Relaxed structures: BiTeO3I

One point defect at a time was put into BiTeO3I: O vacancy (site 1 of 3); Te-on-I antisite. The perfect cell has 24 atoms. Its lattice was held, and the atoms relaxed.

BiTeO3I (P21/c), relaxed in HSE06+D3 (VASP):
{"group": "P2_1/c", "cell": {"a": 9.258, "b": 7.13, "c": 8.02, "beta": 104.3}, "sites": [["Bi", "4e", 0.0985, 0.1208, 0.3306], ["I", "4e", 0.3651, 0.1651, 0.6466], ["O", "4e", 0.0718, 0.6458, 0.9743], ["O", "4e", 0.1052, 0.5005, 0.3726], ["O", "4e", 0.2083, 0.6169, 0.7252], ["Te", "4e", 0.2307, 0.6773, 0.5051]]}

A neutral O vacancy (site 1 of 3) in BiTeO3I (P21/c), 24-atom cell, relaxed in HSE06+D3 (VASP):
23
Lattice="0 7.1304 0 -2.0725 0 7.7473 9.257 0 0.1096" pbc="T T T"
Te 2.127 5.559 0.037
O 8.599 2.761 0.333
O 7.956 0.209 1.07
I 3.082 2.168 1.298
Bi 7.861 4.554 1.599
O 1.14 5.968 1.662
O 6.723 2.839 2.252
Bi 0.231 0.807 2.534
I 5.103 5.887 2.738
O 0.149 3.513 2.883
O -0.369 6.035 3.686
Te 1.108 4.808 3.816
Te 6.142 2.373 4.002
O 7.514 1.057 4.1
O 7.095 3.617 5
I 1.996 1.08 5.106
Bi 6.949 6.329 5.275
O 0.617 4.335 5.572
O 5.85 1.024 6.088
Bi -0.651 2.809 6.528
I 4.163 4.823 6.686
O -0.892 6.839 6.747
Te 5.112 1.523 7.753

A neutral O vacancy (site 1 of 3) in BiTeO3I (P21/c), 24-atom cell, relaxed in rVV10 (our DFT code):
23
Lattice="0 7.1578 0 -2.0641 0 7.8473 9.1319 0 0.0878" pbc="T T T"
Te 2.008 5.613 0.077
O 8.604 2.582 0.3
O 7.813 0.071 1.06
I 3.082 2.329 1.173
Bi 8.081 4.577 1.434
O 1.308 6.198 1.889
O 6.695 2.891 2.185
Bi 0.206 0.912 2.522
I 4.942 6.05 2.785
O 0.303 3.554 2.962
O -0.432 6.089 3.79
Te 5.974 2.433 3.926
Te 1.114 4.902 4.069
O 7.436 1.149 4.24
O 6.893 3.681 5.031
I 2.076 1.128 5.157
Bi 6.753 6.214 5.299
O 0.444 4.308 5.784
O 5.555 0.963 6.088
Bi -0.667 2.316 6.381
I 3.985 4.748 6.781
O -0.902 7.069 6.838
Te 4.933 1.454 7.836

A neutral O vacancy (site 1 of 3) in BiTeO3I (P21/c), 24-atom cell, relaxed in r2SCAN+D3(BJ) (our DFT code):
23
Lattice="0 7.0952 0 -2.0487 0 7.7652 9.1004 0 0.0964" pbc="T T T"
Te 1.972 5.594 0.072
O 8.506 2.592 0.3
O 7.824 0.088 1.037
I 3.03 2.313 1.184
Bi 7.928 4.47 1.451
O 1.268 6.143 1.836
O 6.692 2.797 2.211
Bi 0.182 0.854 2.497
I 5.028 5.922 2.777
O 0.237 3.556 2.913
O -0.38 6.07 3.767
Te 5.981 2.374 3.931
Te 1.096 4.851 3.966
O 7.386 1.085 4.193
O 6.914 3.594 4.978
I 2.022 1.178 5.107
Bi 6.811 6.216 5.3
O 0.438 4.301 5.66
O 5.601 0.94 6.058
Bi -0.623 2.421 6.336
I 4.005 4.699 6.697
O -0.869 7.039 6.778
Te 4.948 1.422 7.758

A neutral Te-on-I antisite in BiTeO3I (P21/c), 24-atom cell, spin-polarized, relaxed in HSE06+D3 (VASP):
24
Lattice="0 7.1304 0 -2.0725 0 7.7473 9.257 0 0.1096" pbc="T T T"
Te 2.159 5.838 0.074
O 8.531 2.532 0.299
O 8.03 7.096 1.022
I 3.055 2.382 1.258
Bi 7.984 4.441 1.402
O 1.487 6.307 1.758
O 6.73 2.762 2.23
Bi 0.298 0.914 2.596
I 5.126 6.036 2.843
O 0.193 3.57 2.89
O -0.358 6.074 3.642
Te 6.092 2.3 3.926
Te 1.075 4.85 3.929
O 7.527 1.072 4.194
O 6.971 3.574 4.975
Te 1.951 0.991 5.119
Bi 6.999 6.29 5.265
O 0.408 4.41 5.635
O 5.732 0.847 6.073
Bi -0.851 2.736 6.427
I 4.062 4.67 6.678
O -0.69 7.123 6.71
O -1.362 4.627 7.552
Te 5.066 1.249 7.786

A neutral Te-on-I antisite in BiTeO3I (P21/c), 24-atom cell, spin-polarized, relaxed in rVV10 (our DFT code):
24
Lattice="0 7.1578 0 -2.0641 0 7.8473 9.1319 0 0.0878" pbc="T T T"
Te 2.224 5.857 0.085
O 8.45 2.504 0.303
O 7.874 7.071 1.001
I 3.096 2.427 1.272
Bi 7.905 4.537 1.43
O 1.53 6.347 1.804
O 6.587 2.753 2.211
Bi 0.25 1.002 2.627
O 0.25 3.541 2.924
I 4.979 6.063 2.856
O -0.419 6.044 3.627
Te 5.917 2.315 3.952
Te 1.141 4.894 3.993
O 7.443 1.115 4.284
O 6.819 3.649 5.01
Te 1.945 0.956 5.196
Bi 6.895 6.229 5.342
O 0.446 4.441 5.738
O 5.537 0.839 6.095
Bi -0.861 2.673 6.492
I 3.916 4.634 6.731
O -0.6 0.048 6.769
O -1.397 4.697 7.614
Te 4.889 1.259 7.863

A neutral Te-on-I antisite in BiTeO3I (P21/c), 24-atom cell, spin-polarized, relaxed in r2SCAN+D3(BJ) (our DFT code):
24
Lattice="0 7.0952 0 -2.0487 0 7.7652 9.1004 0 0.0964" pbc="T T T"
Te 2.169 5.813 0.083
O 8.401 2.513 0.299
O 7.876 7.043 0.997
I 3.052 2.371 1.245
Bi 7.873 4.453 1.418
O 1.459 6.271 1.765
O 6.616 2.728 2.217
Bi 0.254 0.942 2.596
I 4.994 5.989 2.839
O 0.213 3.536 2.906
O -0.384 6.026 3.624
Te 5.941 2.293 3.917
Te 1.099 4.841 3.95
O 7.398 1.072 4.21
O 6.833 3.581 4.961
Te 1.936 0.966 5.125
Bi 6.88 6.224 5.287
O 0.4 4.411 5.657
O 5.607 0.858 6.067
Bi -0.857 2.696 6.432
O -0.655 0.015 6.721
I 3.951 4.634 6.68
O -1.36 4.618 7.557
Te 4.923 1.25 7.787
